Relaxed structures from a DFT study of Cr on B's site in BAs (F-43m)

They can include metastable forms and reference structures, such as a clean host or a free molecule. Learned potentials proposed many of the starting structures, and made any amorphous part.

A periodic cell (As64B63Cr, charge -1, atomic moments summing to 1.7 μB), relaxed in r2SCAN:
128
Lattice="-9.5689 0 9.5689 0 9.5689 9.5689 -9.5689 9.5689 0" pbc="T T T"
As -3.587 3.586 3.586
As -5.979 5.978 3.585
As -8.372 8.371 3.575
As -10.762 10.761 3.571
B -4.783 4.784 4.785
B -7.179 7.179 4.779
B -9.568 9.568 4.771
B -11.955 11.956 4.776
As -5.981 3.585 5.983
As -8.372 5.981 5.975
As -3.586 5.981 5.983
As -10.763 8.373 5.968
As -5.981 8.372 5.974
As -13.154 10.764 5.974
As -8.373 10.762 5.969
As -10.764 13.155 5.973
B -9.581 2.443 7.144
B -2.443 9.582 7.143
B -7.18 4.785 7.178
B -9.569 7.178 7.17
B -4.785 7.18 7.178
B -16.703 9.552 7.155
B -11.959 9.567 7.169
B -7.178 9.57 7.17
B -14.351 11.956 7.177
B -9.567 11.959 7.169
B -11.956 14.351 7.177
B -9.552 16.705 7.155
As -8.373 3.59 8.375
As -10.765 5.981 8.367
As -5.98 5.98 8.37
As -13.155 8.371 8.367
As -8.372 8.372 8.368
As -3.59 8.373 8.375
As -15.544 10.76 8.374
As -10.764 10.764 8.367
As -5.982 10.765 8.367
As -13.156 13.156 8.37
As -8.371 13.154 8.367
As -10.761 15.544 8.374
B -14.361 4.792 9.567
B -9.572 4.787 9.566
B -4.783 4.785 9.568
B -11.96 7.177 9.566
B -7.177 7.178 9.567
B -14.348 9.565 9.567
B -9.569 9.569 9.566
B -4.787 9.572 9.566
B -16.719 11.983 9.576
B -11.959 11.96 9.566
B -7.177 11.96 9.566
B -9.564 14.348 9.567
B -11.981 16.72 9.576
As -10.772 3.593 10.757
As -13.157 5.98 10.763
As -8.374 5.98 10.763
As -15.54 8.363 10.76
As -10.765 8.371 10.764
As -5.98 8.373 10.763
As -17.875 10.813 10.824
As -13.155 10.762 10.762
As -8.371 10.764 10.764
As -3.593 10.77 10.758
As -15.535 13.169 10.755
As -10.762 13.154 10.762
As -5.981 13.156 10.763
As -13.167 15.536 10.756
As -8.364 15.54 10.76
As -10.812 17.876 10.826
B -9.563 2.409 11.963
B -11.959 4.789 11.96
B -7.175 4.784 11.955
B -14.345 7.178 11.961
B -9.568 7.178 11.962
B -4.783 7.176 11.956
B -16.72 9.57 11.969
B -11.959 9.569 11.962
B -7.177 9.568 11.962
B -2.41 9.561 11.964
B -14.352 11.962 11.955
B -9.569 11.959 11.962
B -4.789 11.959 11.96
B -7.178 14.346 11.961
B -11.961 14.353 11.955
B -9.571 16.719 11.97
As -13.156 13.157 13.149
As -15.549 15.549 13.15
As -10.766 5.983 13.16
As -13.153 8.372 13.16
As -8.373 8.373 13.161
As -15.542 10.757 13.153
As -10.763 10.762 13.161
As -5.983 10.765 13.16
As -17.949 13.163 13.152
As -8.372 13.153 13.161
As -10.757 15.54 13.154
As -13.163 17.949 13.153
B -9.566 4.778 14.341
B -14.363 9.573 14.339
B -4.777 9.567 14.342
B -16.749 11.959 14.338
B -11.964 11.965 14.349
B -14.353 14.354 14.346
B -9.572 14.364 14.34
B -11.959 16.748 14.338
B -11.953 7.185 14.364
B -9.568 9.569 14.363
B -7.184 11.953 14.364
B -16.742 16.743 14.351
As -13.187 10.761 15.521
As -15.555 13.153 15.536
As -10.76 13.187 15.521
As -17.944 15.525 15.526
As -13.153 15.554 15.537
As -15.526 17.945 15.527
As -10.756 8.38 15.571
As -8.38 10.756 15.572
B -14.362 11.967 16.737
B -16.741 14.348 16.737
B -11.966 14.362 16.738
B -14.348 16.742 16.738
As -10.971 10.97 17.808
As -13.204 13.203 17.939
As -15.517 15.516 17.938
As -17.777 17.777 17.856
Cr -9.598 9.599 18.954
B -12.05 12.049 19.133
B -16.671 16.671 19.133

A periodic cell (As64B63Cr, charge -2, atomic moments summing to 0.9 μB), relaxed in r2SCAN:
128
Lattice="-9.5689 0 9.5689 0 9.5689 9.5689 -9.5689 9.5689 0" pbc="T T T"
B -2.392 4.78 2.388
B -4.791 7.178 2.388
As -3.589 3.584 3.585
As -5.985 5.979 3.585
As -8.381 8.366 3.571
As -10.771 10.756 3.57
B -4.788 4.781 4.785
B -7.182 7.185 4.778
B -2.392 7.178 4.786
B -9.569 9.569 4.771
B -11.953 11.954 4.778
As -5.984 3.584 5.98
As -8.37 5.983 5.971
As -3.589 5.98 5.981
As -10.765 8.374 5.973
As -5.979 8.373 5.976
As -13.156 10.766 5.971
As -8.376 10.764 5.972
As -10.766 13.16 5.975
B -4.776 2.397 7.17
B -7.17 4.796 7.167
B -9.57 7.176 7.173
B -4.782 7.184 7.18
B -11.963 9.568 7.174
B -7.177 9.572 7.172
B -9.568 11.964 7.172
B -11.954 14.358 7.181
Cr -8.44 1.141 8.426
As -8.385 3.673 8.392
As -10.772 5.983 8.374
As -5.974 5.982 8.37
As -13.157 8.368 8.374
As -8.373 8.373 8.369
As -3.576 8.365 8.377
As -15.472 10.75 8.39
As -10.766 10.766 8.369
As -5.978 10.764 8.372
As -13.156 13.165 8.369
As -8.376 13.163 8.371
As -10.772 15.565 8.378
B -9.59 4.8 9.588
B -11.963 7.178 9.565
B -7.178 7.176 9.567
B -14.342 9.548 9.587
B -9.57 9.57 9.567
B -4.777 9.57 9.565
B -16.721 11.989 9.602
B -11.964 11.962 9.567
B -7.177 11.964 9.565
B -14.345 14.363 9.574
B -9.569 14.365 9.565
B -11.95 16.759 9.605
As -10.703 17.999 10.703
As -10.769 3.577 10.763
As -13.16 5.979 10.763
As -8.377 5.984 10.769
As -15.563 8.369 10.764
As -10.767 8.371 10.764
As -5.977 8.374 10.761
As -17.946 10.76 10.787
As -13.157 10.761 10.767
As -8.373 10.767 10.763
As -3.574 10.756 10.768
As -15.538 13.169 10.751
As -10.765 13.162 10.76
As -5.979 13.16 10.763
As -13.151 15.557 10.757
As -8.381 15.565 10.767
B -7.184 14.358 11.95
B -9.608 16.756 11.949
B -11.948 19.097 11.944
B -7.176 4.784 11.959
B -9.569 7.177 11.96
B -16.748 9.576 11.958
B -11.964 9.57 11.958
B -7.178 9.568 11.96
B -19.132 11.959 11.956
B -14.355 11.962 11.959
B -9.571 11.962 11.96
B -4.782 11.953 11.95
B -11.964 14.356 11.961
B -14.351 16.745 11.961
As -10.76 15.554 13.15
As -13.15 17.95 13.147
As -10.766 5.978 13.156
As -13.16 8.371 13.155
As -8.377 8.366 13.153
As -15.551 10.761 13.151
As -10.773 10.76 13.152
As -5.974 10.765 13.153
As -17.947 13.156 13.15
As -13.159 13.156 13.156
As -8.371 13.164 13.152
As -15.552 15.551 13.155
B -9.592 9.547 14.334
B -16.746 11.961 14.346
B -7.173 11.965 14.341
B -9.574 14.36 14.344
B -11.964 16.744 14.348
B -14.345 19.131 14.343
B -7.175 7.179 14.354
B -14.355 9.577 14.35
B -11.962 11.962 14.353
B -19.129 14.353 14.351
B -14.355 14.354 14.353
As -8.39 10.742 15.464
As -13.156 10.761 15.547
As -15.551 13.157 15.548
As -10.753 13.166 15.538
As -17.947 15.554 15.547
As -13.158 15.551 15.55
As -15.541 17.959 15.539
As -10.768 8.37 15.558
B -11.965 9.575 16.744
B -14.351 11.961 16.743
B -9.603 11.98 16.721
B -16.747 14.359 16.743
B -11.962 14.352 16.742
B -19.132 16.746 16.744
B -14.356 16.748 16.742
B -16.731 19.099 16.72
As -10.793 10.754 17.944
As -13.155 13.156 17.944
As -15.551 15.554 17.944
As -17.951 17.914 17.944
B -11.962 11.958 19.126
B -14.355 14.354 19.126
B -16.749 16.747 19.126

A periodic cell (As64B63Cr, atomic moments summing to 2.5 μB), relaxed in r2SCAN:
128
Lattice="-9.5689 0 9.5689 0 9.5689 9.5689 -9.5689 9.5689 0" pbc="T T T"
B -0.009 2.4 2.411
B -2.392 4.783 2.391
B -4.785 7.176 2.391
B -7.168 9.559 2.411
As -3.587 3.584 3.585
As -5.983 5.981 3.585
As -8.388 8.363 3.582
As -10.775 10.748 3.582
B -7.161 2.406 4.766
B -4.78 4.789 4.778
B -7.178 7.183 4.779
B -2.393 7.176 4.783
B -9.568 9.569 4.782
B -11.954 11.959 4.779
B -7.178 11.96 4.785
As -5.974 3.593 5.973
As -8.374 5.987 5.971
As -3.587 5.981 5.981
As -10.764 8.371 5.977
As -5.981 8.373 5.979
As -13.149 10.762 5.971
As -8.374 10.762 5.979
As -10.765 13.157 5.979
B -4.767 2.406 7.16
B -11.965 4.787 7.179
B -7.162 4.801 7.161
B -14.35 7.173 7.179
B -9.568 7.179 7.176
B -4.781 7.183 7.176
B -0.009 7.157 7.166
B -11.958 9.569 7.176
B -7.176 9.571 7.174
B -2.411 9.559 7.166
B -9.567 11.962 7.174
B -4.785 11.959 7.177
B -11.955 14.357 7.177
B -7.178 14.352 7.176
As -8.376 3.656 8.374
As -10.769 5.986 8.371
As -5.972 5.987 8.372
As -13.15 8.367 8.371
As -8.371 8.374 8.37
As -3.583 8.363 8.386
As -15.481 10.76 8.373
As -10.763 10.765 8.37
As -5.98 10.762 8.373
As -13.15 13.164 8.373
As -8.374 13.157 8.373
As -10.774 15.554 8.386
Cr -8.532 1.037 8.531
B -9.586 4.799 9.585
B -4.771 4.798 9.571
B -11.962 7.175 9.572
B -7.177 7.179 9.567
B -14.338 9.551 9.585
B -9.568 9.569 9.567
B -4.782 9.569 9.567
B -16.696 12.01 9.614
B -11.959 11.96 9.567
B -7.175 11.962 9.566
B -2.411 11.969 9.576
B -9.568 14.355 9.567
B -7.167 16.725 9.576
B -11.951 16.755 9.605
As -10.717 17.993 10.716
As -10.769 3.581 10.768
As -13.158 5.978 10.766
As -8.373 5.986 10.768
As -15.555 8.367 10.767
As -10.765 8.373 10.763
As -5.977 8.371 10.763
As -3.582 10.749 10.773
As -17.899 10.806 10.849
As -13.151 10.765 10.769
As -8.371 10.765 10.762
As -15.516 13.191 10.774
As -10.765 13.159 10.763
As -5.98 13.157 10.763
As -13.149 15.556 10.762
As -8.387 15.554 10.772
B -7.181 4.787 11.964
B -9.574 7.175 11.961
B -11.963 9.564 11.961
B -7.177 9.568 11.957
B -14.351 11.959 11.964
B -9.569 11.96 11.957
B -4.78 11.959 11.952
B -11.962 14.355 11.96
B -7.179 14.357 11.953
B -14.351 16.744 11.96
B -9.606 16.755 11.95
B -11.954 19.099 11.952
As -8.373 8.367 13.149
As -10.77 10.764 13.149
As -5.972 10.762 13.147
As -8.374 13.163 13.148
As -10.763 15.556 13.148
As -13.151 17.942 13.149
As -10.767 5.978 13.157
As -13.159 8.37 13.157
As -15.545 10.764 13.162
As -17.943 13.16 13.163
As -13.156 13.16 13.155
As -15.546 15.549 13.155
B -7.18 7.173 14.349
B -9.587 9.551 14.337
B -4.771 9.566 14.338
B -11.965 11.958 14.349
B -9.571 14.367 14.338
B -11.961 16.745 14.35
B -9.568 4.784 14.352
B -14.354 9.57 14.352
B -14.356 14.351 14.355
As -13.164 10.763 15.544
As -8.375 10.76 15.479
As -10.775 13.191 15.514
As -17.944 15.542 15.544
As -13.156 15.549 15.545
As -15.516 17.931 15.514
As -10.769 8.367 15.553
As -15.551 13.155 15.55
B -9.615 12.011 16.694
B -16.697 19.088 16.695
As -10.849 10.806 17.897
As -13.164 13.161 17.942
As -15.545 15.542 17.941
As -17.901 17.855 17.9
B -14.353 14.354 19.135

A periodic cell (As27B26Cr, charge +1, atomic moments summing to 1.8 μB), relaxed in r2SCAN:
54
Lattice="-7.1767 0 7.1767 0 7.1767 7.1767 -7.1767 7.1767 0" pbc="T T T"
Cr -7.165 7.237 0.148
B -2.413 0.075 2.422
B -4.769 2.455 2.385
B -7.147 4.803 2.423
As -3.569 3.646 3.577
As -5.97 6.042 3.587
As -8.353 8.429 3.586
B -4.759 0.077 4.764
B -7.149 2.46 4.764
B -2.373 2.451 4.777
B -9.552 4.84 4.786
B -4.772 4.84 4.775
B -7.163 7.233 4.784
As -5.972 3.656 5.969
As -8.359 6.038 5.974
As -3.589 6.042 5.968
As -10.74 8.429 5.966
As -5.967 8.432 5.97
As -8.35 10.816 5.968
B -4.738 2.483 7.136
B -2.411 4.81 7.135
B -9.574 2.47 7.167
B -11.93 4.827 7.17
B -7.161 4.847 7.175
B -9.55 7.238 7.171
B -4.773 7.239 7.175
B -7.163 9.622 7.174
As -8.359 3.651 8.358
As -10.741 6.039 8.355
As -5.965 6.042 8.366
As -8.358 8.429 8.366
As -3.576 8.434 8.362
As -10.751 10.824 8.373
As -5.967 10.818 8.357
As -12.979 8.593 8.512
As -8.522 13.048 8.513
B -7.176 2.489 9.597
B -9.555 4.842 9.559
B -4.777 4.848 9.571
B -11.91 7.213 9.594
B -7.162 7.235 9.563
B -9.551 9.62 9.569
As -8.36 6.037 10.747
As -5.964 8.434 10.746
As -10.74 8.426 10.774
As -13.148 10.837 10.776
As -8.355 10.807 10.772
As -10.765 13.216 10.777
B -7.173 4.837 11.942
B -9.567 7.216 11.941
B -11.946 9.63 11.964
As -8.439 8.507 13.054
As -13.066 13.145 13.061
As -10.751 10.827 13.155

A periodic cell (As64B63Cr, charge +1, atomic moments summing to 1.8 μB), relaxed in r2SCAN:
128
Lattice="-9.5689 0 9.5689 0 9.5689 9.5689 -9.5689 9.5689 0" pbc="T T T"
B -2.424 2.426 0.012
B -4.781 4.78 0.008
B -7.137 7.14 0.013
B -2.435 0.021 2.437
B -4.788 2.395 2.395
B -0.011 2.429 2.427
B -7.174 4.783 2.394
B -2.395 4.788 2.396
B -9.559 7.138 2.435
B -4.781 7.175 2.394
B -7.142 9.567 2.428
As -3.589 3.591 3.589
As -5.98 5.983 3.588
As -8.372 8.377 3.6
As -10.763 10.769 3.603
B -4.785 0.012 4.786
B -7.175 2.394 4.782
B -2.395 2.395 4.789
B -9.56 4.779 4.789
B -4.784 4.785 4.787
B -0.008 4.781 4.784
B -11.958 7.176 4.793
B -7.174 7.175 4.788
B -2.392 7.176 4.784
B -9.569 9.569 4.792
B -4.783 9.564 4.787
B -7.177 11.958 4.79
As -5.981 3.59 5.981
As -8.373 5.984 5.984
As -3.587 5.984 5.982
As -10.764 8.376 5.986
As -5.982 8.375 5.983
As -13.155 10.767 5.983
As -8.373 10.766 5.986
As -10.766 13.157 5.984
B -7.136 0.021 7.137
B -9.56 2.425 7.148
B -0.01 7.141 7.139
B -2.424 9.568 7.147
B -4.781 2.394 7.175
B -11.959 4.788 7.18
B -7.175 4.787 7.176
B -2.392 4.784 7.176
B -14.346 7.176 7.18
B -9.568 7.177 7.18
B -4.787 7.176 7.176
B -11.96 9.569 7.179
B -7.177 9.568 7.179
B -9.569 11.96 7.179
B -4.787 11.958 7.179
B -7.176 14.348 7.179
As -8.373 3.6 8.373
As -10.764 5.985 8.376
As -5.984 5.985 8.372
As -13.153 8.375 8.375
As -8.372 8.374 8.374
As -3.599 8.377 8.373
As -15.536 10.769 8.375
As -10.764 10.766 8.374
As -5.983 10.766 8.375
As -13.152 13.155 8.371
As -8.373 13.156 8.374
As -10.762 15.541 8.375
B -7.144 2.427 9.559
B -9.569 4.789 9.571
B -4.786 4.78 9.559
B -2.432 7.139 9.559
B -11.96 7.177 9.571
B -7.177 7.177 9.57
B -14.348 9.568 9.57
B -9.568 9.568 9.57
B -4.789 9.569 9.572
B -11.959 11.959 9.569
B -7.177 11.96 9.571
B -9.568 14.348 9.571
Cr -9.565 19.078 9.591
As -10.767 3.6 10.767
As -13.156 5.983 10.765
As -8.373 5.985 10.766
As -15.539 8.377 10.768
As -10.764 8.374 10.765
As -5.984 8.375 10.766
As -13.153 10.765 10.765
As -8.373 10.766 10.765
As -3.6 10.77 10.766
As -15.532 13.175 10.771
As -10.763 13.155 10.765
As -5.982 13.158 10.766
As -13.181 15.525 10.77
As -8.374 15.541 10.765
As -17.829 10.89 10.88
As -10.918 17.805 10.918
B -7.178 4.788 11.961
B -9.569 7.177 11.962
B -4.791 7.175 11.961
B -11.959 9.567 11.961
B -7.178 9.569 11.962
B -14.348 11.957 11.962
B -9.567 11.96 11.962
B -11.959 14.346 11.963
As -10.766 5.985 13.156
As -13.155 8.373 13.156
As -8.373 8.374 13.155
As -15.531 10.768 13.177
As -10.764 10.766 13.155
As -5.984 10.769 13.155
As -17.936 13.175 13.175
As -13.158 13.157 13.16
As -8.37 13.157 13.155
As -15.549 15.548 13.158
As -10.767 15.526 13.183
As -13.18 17.935 13.182
B -7.177 7.175 14.348
B -9.568 9.569 14.349
B -11.96 11.958 14.352
B -14.352 14.353 14.356
As -10.766 8.378 15.542
As -13.173 10.768 15.535
As -8.374 10.77 15.539
As -15.548 13.157 15.55
As -10.769 13.173 15.536
As -17.939 15.528 15.528
As -15.527 17.936 15.529
As -13.156 15.549 15.551
As -10.869 10.879 17.841
As -17.796 17.811 17.797
As -13.171 13.173 17.937
As -15.526 15.528 17.941

A periodic cell (As64B63Cr, charge +1, atomic moments summing to 1.8 μB), relaxed in r2SCAN:
128
Lattice="-9.5689 0 9.5689 0 9.5689 9.5689 -9.5689 9.5689 0" pbc="T T T"
B -2.427 2.428 0.015
B -4.782 4.783 0.012
B -7.139 7.14 0.012
B -2.428 0.013 2.43
B -4.788 2.394 2.398
B -0.012 2.429 2.429
B -7.175 4.782 2.397
B -2.395 4.79 2.398
B -9.558 7.141 2.431
B -4.782 7.175 2.397
B -7.14 9.558 2.43
As -3.587 3.587 3.591
As -5.981 5.98 3.591
As -8.374 8.373 3.604
As -10.766 10.766 3.602
B -4.784 0.006 4.788
B -7.173 2.395 4.783
B -9.561 4.783 4.788
B -4.784 4.784 4.785
B -0.007 4.783 4.785
B -11.961 7.177 4.79
B -7.175 7.175 4.79
B -2.395 7.174 4.783
B -9.57 9.57 4.794
B -4.784 9.559 4.787
B -11.963 11.963 4.791
B -7.177 11.96 4.789
As -5.979 3.589 5.983
As -8.372 5.981 5.983
As -3.589 5.979 5.982
As -10.766 8.372 5.987
As -5.981 8.371 5.984
As -13.157 10.765 5.983
As -8.372 10.766 5.986
As -10.765 13.157 5.984
B -7.139 0.012 7.141
B -9.556 2.429 7.143
B -0.011 7.14 7.139
B -2.429 9.556 7.141
B -4.78 2.395 7.177
B -11.96 4.787 7.179
B -7.173 4.789 7.176
B -2.394 4.782 7.177
B -14.349 7.177 7.179
B -9.567 7.178 7.179
B -4.788 7.173 7.177
B -11.96 9.572 7.179
B -7.177 9.567 7.179
B -9.571 11.961 7.178
B -4.787 11.96 7.179
B -7.177 14.349 7.179
As -8.372 3.602 8.374
As -10.765 5.985 8.373
As -5.98 5.98 8.376
As -13.152 8.372 8.373
As -8.372 8.373 8.376
As -3.602 8.372 8.375
As -15.538 10.765 8.373
As -10.764 10.766 8.376
As -5.984 10.765 8.373
As -13.158 13.158 8.375
As -8.372 13.153 8.374
As -10.764 15.538 8.375
B -7.141 2.429 9.557
B -9.569 4.792 9.571
B -4.786 4.783 9.566
B -2.43 7.14 9.558
B -11.959 7.178 9.572
B -7.176 7.177 9.569
B -14.346 9.569 9.569
B -9.569 9.569 9.57
B -4.791 9.569 9.572
B -11.961 11.962 9.569
B -7.177 11.961 9.572
B -9.569 14.346 9.57
Cr -9.567 19.123 9.564
As -10.766 3.602 10.768
As -13.155 5.983 10.768
As -8.371 5.984 10.767
As -15.536 8.373 10.765
As -10.763 8.374 10.767
As -5.984 8.372 10.768
As -13.153 10.766 10.767
As -8.373 10.765 10.766
As -3.6 10.766 10.768
As -15.531 13.175 10.77
As -10.766 13.154 10.767
As -5.982 13.156 10.769
As -13.179 15.529 10.77
As -8.373 15.537 10.766
As -17.816 10.893 10.891
As -10.899 17.811 10.899
B -7.177 4.788 11.963
B -9.569 7.177 11.962
B -4.788 7.178 11.963
B -11.96 9.569 11.962
B -7.176 9.571 11.962
B -14.35 11.96 11.962
B -9.567 11.961 11.962
B -11.96 14.351 11.962
As -10.764 5.982 13.158
As -13.154 8.372 13.157
As -8.371 8.373 13.155
As -15.529 10.768 13.179
As -10.764 10.765 13.155
As -5.98 10.763 13.16
As -17.938 13.176 13.178
As -13.156 13.156 13.158
As -8.372 13.156 13.159
As -15.549 15.549 13.159
As -10.767 15.528 13.181
As -13.177 17.941 13.18
B -9.567 9.569 14.349
B -7.177 7.177 14.351
B -11.96 11.96 14.351
B -14.353 14.352 14.354
As -10.764 8.372 15.537
As -13.176 10.769 15.531
As -8.37 10.766 15.54
As -10.768 13.175 15.532
As -17.937 15.527 15.529
As -15.528 17.938 15.53
As -15.548 13.157 15.551
As -13.157 15.548 15.551
As -10.889 10.89 17.818
As -17.809 17.811 17.809
As -13.175 13.176 17.941
As -15.526 15.526 17.941

A periodic cell (As64B63Cr, atomic moments summing to 2.4 μB), relaxed in r2SCAN:
128
Lattice="-9.5689 0 9.5689 0 9.5689 9.5689 -9.5689 9.5689 0" pbc="T T T"
B -2.385 4.77 2.385
B -9.561 7.147 2.424
B -4.774 7.166 2.391
B -11.977 9.566 2.411
B -9.558 11.98 2.427
B -7.099 9.556 2.467
As -3.585 3.58 3.585
As -5.977 5.974 3.588
As -8.363 8.366 3.602
As -10.76 10.759 3.594
B -4.782 4.777 4.783
B 0.001 4.787 4.788
B -11.959 7.179 4.783
B -7.173 7.166 4.791
B -9.564 9.564 4.788
B -4.788 9.559 4.777
B -11.957 11.957 4.785
B -7.174 11.96 4.788
As -5.979 3.579 5.979
As -8.371 5.972 5.983
As -3.586 5.976 5.978
As -10.762 8.371 5.982
As -5.98 8.366 5.982
As -13.155 10.761 5.979
As -8.371 10.763 5.982
As -10.763 13.156 5.98
B -2.475 9.563 7.086
B -7.178 4.771 7.179
B -14.352 7.178 7.175
B -9.567 7.172 7.175
B -4.786 7.169 7.176
B -16.725 9.567 7.157
B -11.959 9.567 7.176
B -7.176 9.565 7.175
B -14.349 11.956 7.177
B -9.567 11.961 7.176
B -4.794 11.962 7.168
B -11.958 14.352 7.176
B -7.18 14.357 7.177
As -8.38 3.574 8.375
As -10.763 5.977 8.369
As -5.982 5.973 8.371
As -13.153 8.37 8.372
As -8.372 8.369 8.371
As -3.593 8.372 8.364
As -15.541 10.759 8.374
As -10.763 10.764 8.371
As -5.983 10.763 8.369
As -13.155 13.156 8.371
As -8.372 13.156 8.373
As -10.762 15.548 8.371
Cr -9.61 0.163 9.542
B -9.569 4.778 9.564
B -16.717 7.154 9.572
B -11.959 7.171 9.567
B -7.177 7.172 9.565
B -2.408 7.16 9.565
B -14.347 9.564 9.57
B -9.568 9.567 9.567
B -4.787 9.566 9.562
B -16.71 11.978 9.575
B -11.958 11.961 9.567
B -7.176 11.96 9.567
B -14.347 14.355 9.566
B -9.566 14.354 9.567
B -4.793 14.36 9.565
As -10.757 3.573 10.752
As -13.151 5.971 10.762
As -8.373 5.975 10.759
As -15.535 8.367 10.771
As -10.763 8.368 10.762
As -5.981 8.37 10.759
As -13.153 10.764 10.762
As -8.371 10.763 10.763
As -3.589 10.759 10.755
As -15.529 13.173 10.763
As -10.762 13.158 10.76
As -5.979 13.154 10.763
As -13.166 15.543 10.759
As -8.369 15.546 10.766
As -17.763 10.843 10.942
As -10.827 17.843 10.857
B -7.175 4.786 11.959
B -9.568 7.171 11.956
B -4.785 7.178 11.957
B -11.959 9.566 11.957
B -7.175 9.566 11.957
B -14.347 11.96 11.96
B -9.568 11.961 11.957
B -4.782 11.954 11.955
B -7.174 14.348 11.959
B -11.957 14.357 11.954
As -10.763 5.973 13.15
As -10.764 10.764 13.15
As -13.155 13.163 13.148
As -13.153 8.367 13.153
As -8.374 8.371 13.151
As -15.513 10.762 13.189
As -5.978 10.761 13.153
As -17.939 13.175 13.175
As -8.371 13.155 13.154
As -10.761 15.539 13.167
As -15.549 15.551 13.154
As -13.168 17.943 13.166
B -11.958 7.169 14.346
B -7.177 7.179 14.348
B -9.571 9.566 14.345
B -11.965 11.963 14.338
B -7.176 11.955 14.348
B -14.353 14.355 14.349
B -9.567 14.36 14.341
B -4.784 9.567 14.352
As -10.768 8.371 15.537
As -13.2 10.763 15.501
As -8.375 10.76 15.541
As -15.554 13.164 15.547
As -10.767 13.186 15.513
As -17.943 15.543 15.537
As -13.158 15.553 15.544
As -15.539 17.943 15.536
B -9.569 7.16 16.724
B -9.578 12.001 16.684
B -11.964 14.358 16.738
As -10.973 10.905 17.715
As -13.187 13.183 17.935
As -15.539 15.542 17.942
As -17.858 17.854 17.875
B -12.01 11.996 19.12

A periodic cell (As27B26Cr, atomic moments summing to 0.9 μB), relaxed in r2SCAN:
54
Lattice="-7.1767 0 7.1767 0 7.1767 7.1767 -7.1767 7.1767 0" pbc="T T T"
Cr -7.212 7.198 0.077
B -0.048 2.43 2.394
As -3.625 3.609 3.556
As -6.016 6.011 3.562
As -8.41 8.384 3.562
B -2.428 2.408 4.758
B -4.822 4.81 4.759
B -7.213 7.197 4.765
As -6.021 3.612 5.947
As -3.627 6.01 5.945
As -10.799 8.385 5.944
As -8.405 10.783 5.946
As -8.41 6 5.953
As -6.018 8.395 5.954
B -4.794 2.436 7.126
B -2.456 4.782 7.125
B -7.214 4.802 7.153
B -9.605 7.198 7.153
B -4.822 7.197 7.153
B -7.213 9.594 7.153
As -8.41 3.602 8.337
As -10.798 6 8.34
As -6.02 6.002 8.341
As -8.407 8.394 8.341
As -3.629 8.395 8.34
As -10.802 10.786 8.34
As -6.017 10.793 8.338
As -13.055 8.514 8.463
As -8.547 13.057 8.463
B -9.6 4.804 9.541
B -4.828 4.805 9.544
B -7.214 7.198 9.542
B -9.598 9.59 9.545
B -4.826 9.591 9.541
B -11.953 7.192 9.583
B -2.472 7.202 9.582
B -7.201 11.964 9.571
As -8.408 6.001 10.733
As -6.019 8.394 10.732
As -13.201 10.786 10.741
As -8.402 10.785 10.741
As -10.783 8.392 10.752
As -10.82 13.179 10.751
B -7.217 4.786 11.912
B -9.612 7.198 11.922
B -4.814 7.197 11.921
B -11.997 9.59 11.94
B -7.209 9.609 11.913
B -9.606 11.982 11.94
As -8.47 8.474 13.047
As -13.133 13.097 13.046
As -10.802 10.786 13.132
B -9.627 9.605 14.32
B -11.976 11.967 14.32

A periodic cell (As27B26Cr, atomic moments summing to 2.4 μB), relaxed in r2SCAN:
54
Lattice="-7.1767 0 7.1767 0 7.1767 7.1767 -7.1767 7.1767 0" pbc="T T T"
B -2.422 4.769 2.436
B -4.804 7.151 2.431
B -7.214 9.565 2.43
As -3.626 3.568 3.62
As -6.021 5.963 3.603
As -8.405 8.349 3.604
B -4.83 4.769 4.812
B -7.212 7.157 4.809
B -2.462 7.168 4.798
B -9.598 9.543 4.811
B -4.822 9.546 4.815
B -7.195 11.904 4.796
As -6.023 3.575 6.005
As -8.408 5.964 6.003
As -3.633 5.963 6.003
As -10.793 8.348 6.002
As -6.018 8.351 6.005
As -8.403 10.738 6.002
B -4.805 2.387 7.184
B -2.445 4.746 7.183
B -7.214 4.771 7.208
B -9.601 7.156 7.208
B -4.825 7.157 7.208
B -7.213 9.543 7.208
B -2.484 9.605 7.216
B -4.766 11.884 7.215
As -8.409 3.577 8.397
As -10.791 5.958 8.398
As -6.019 5.964 8.402
As -8.406 8.349 8.401
As -3.635 8.355 8.399
As -10.801 10.744 8.389
As -6.016 10.736 8.397
As -13.104 8.439 8.482
As -8.5 13.046 8.484
B -7.214 7.155 9.608
B -2.445 7.161 9.607
B -9.604 9.547 9.594
B -4.829 9.543 9.613
B -11.999 11.942 9.595
B -7.212 11.923 9.608
As -8.402 5.966 10.81
As -10.804 8.348 10.782
As -6.027 8.345 10.809
As -13.198 10.738 10.78
As -8.403 10.749 10.779
As -10.797 13.141 10.782
B -7.231 9.583 11.974
B -9.603 11.942 11.991
B -11.966 14.32 11.975
As -8.589 8.535 13.088
As -13.017 12.955 13.09
As -10.801 10.745 13.187
Cr -7.214 7.153 14.267

A periodic cell (As27B26Cr, charge +1, net moment 2 μB), relaxed in HSE06:
54
Lattice="-7.1767 0 7.1767 0 7.1767 7.1767 -7.1767 7.1767 0" pbc="T T T"
Cr -7.164 7.236 0.163
B -2.416 0.081 2.421
B -4.77 2.452 2.385
B -7.147 4.802 2.422
As -3.574 3.646 3.575
As -5.972 6.042 3.586
As -8.353 8.429 3.585
B -4.76 0.076 4.765
B -7.151 2.459 4.766
B -2.376 2.451 4.776
B -9.554 4.843 4.787
B -4.772 4.842 4.775
B -7.163 7.235 4.785
As -5.973 3.657 5.966
As -8.358 6.04 5.973
As -3.586 6.043 5.966
As -10.738 8.427 5.966
As -5.966 8.43 5.972
As -8.352 10.814 5.966
B -4.735 2.486 7.133
B -2.413 4.808 7.133
B -9.572 2.469 7.166
B -11.929 4.825 7.167
B -7.162 4.847 7.173
B -9.551 7.235 7.174
B -4.773 7.235 7.173
B -7.163 9.623 7.173
As -8.359 3.652 8.355
As -10.744 6.036 8.356
As -5.968 6.042 8.362
As -8.356 8.428 8.363
As -3.581 8.435 8.355
As -10.75 10.824 8.374
As -5.966 10.818 8.355
As -12.961 8.611 8.526
As -8.54 13.036 8.526
B -7.176 2.492 9.598
B -9.554 4.841 9.562
B -4.778 4.851 9.568
B -11.908 7.213 9.598
B -7.162 7.235 9.563
B -9.547 9.619 9.568
As -8.358 6.037 10.747
As -5.967 8.433 10.747
As -10.736 8.428 10.774
As -13.146 10.839 10.774
As -8.355 10.809 10.774
As -10.765 13.219 10.774
B -7.173 4.835 11.942
B -9.565 7.217 11.941
B -11.947 9.628 11.964
As -8.443 8.511 13.051
As -13.059 13.136 13.052
As -10.751 10.824 13.155
